Computed properties of PbCd2BeS4 (Pm)

This crystal was modelled from MgCd2ZnS4 (Pm; itself made from CdS by substitution) by replacing Mg by Pb, then replacing Zn by Be.

Method
Our DFT code relaxed the cell in r2SCAN, with our DFT code's soft PAW datasets, plane waves to 500 eV, Gaussian smearing of 0.02 eV. That geometry also served for the hybrid HSE06 (our DFT code). A copy was also relaxed with PBEsol (our DFT code) and the machine-learned potential MACE-MPA-0.

Computing times, on virtual CPUs of a shared Intel Xeon (Granite Rapids) server
Method | k-points | One run
r2SCAN (our DFT code) | 4×7×4 | 2.7 min on 1 CPU
r2SCAN (VASP) | 4×7×4 | not given
PBEsol (our DFT code) | 4×7×4 | 73 s on 1 CPU
LAK (VASP) | 4×7×4 | not given
HSE06 (our DFT code) | 2×4×2 | 3.5 min on 1 CPU
MACE-MPA-0 | n/a | under 1 s on 1 CPU
One run is the wall time to compute the 8-atom cell from scratch, at fixed geometry with those k-points, plus any analysis of its bands, orbitals and charges, which differs between methods.

Spin-orbit coupling is left out of the properties listed below, though the crystal holds Pb. The formation energy's elemental references include the S8 molecule.

Properties
Property | r2SCAN | HSE06 | PBEsol | MACE-MPA-0
Band gap (eV) | 1.12 | 1.53 | 0.73 | n/a
Formation energy (eV/atom) | −0.771 | n/a | −0.615 | −0.613
Volume per atom (Å³) | 23.79 | n/a | 23.13 | 24.28
Harmonic-mean electron mass (m_e) | 0.538 | n/a | n/a | n/a
Harmonic-mean hole mass (m_e) | 0.51 | n/a | 0.47 | n/a

In r2SCAN the gap is indirect; the valence edge is mainly S p.

Stability
At 0 K, MACE-MPA-0 finds almost no stiffness against one strain.

Structure
The crystal is monoclinic (Pm). Its primitive cell in extended XYZ format, in Å:
8
Lattice="0 -0.3146 6.347 3.9004 0 0 0 7.6838 0.0588" pbc="T T T"
Pb 1.95 6.308 3.112
S 0 2.294 5.272
S 1.95 1.667 2.487
S 1.95 6.162 5.896
S 0 4.482 2.554
Be 0 2.457 3.158
Cd 1.95 1.064 6.354
Cd 0 4.568 6.362

Be has 4 S at 2.11 to 2.21 Å; Cd has 4 S at 2.50 to 2.64 Å; Pb has 4 S at 2.73 to 3.09 Å.